Relaxed structures: V2WMo

In V2WMo, every Mo atom was replaced by Ti, Nb, Ta or Re. Each began in the structure of V2WMo, and the atoms and the lattice relaxed within its symmetry.

V2WMo (Fm-3m), relaxed in PBEsol (Quantum ESPRESSO):
{"group": "Fm-3m", "cell": {"a": 6.082}, "sites": [["Mo", "4b", 0, 0, 0.5], ["V", "8c", 0.25, 0.25, 0.25], ["W", "4a", 0, 0, 0]]}

V2WRe (Fm-3m), relaxed in PBEsol (Quantum ESPRESSO):
{"group": "Fm-3m", "cell": {"a": 6.048}, "sites": [["Re", "4b", 0, 0, 0.5], ["V", "8c", 0.25, 0.25, 0.25], ["W", "4a", 0, 0, 0]]}

V2WTi (Fm-3m), held on the lattice of V2WMo, relaxed in PBEsol (Quantum ESPRESSO):
{"group": "Fm-3m", "cell": {"a": 6.082}, "sites": [["Ti", "4b", 0, 0, 0.5], ["V", "8c", 0.25, 0.25, 0.25], ["W", "4a", 0, 0, 0]]}
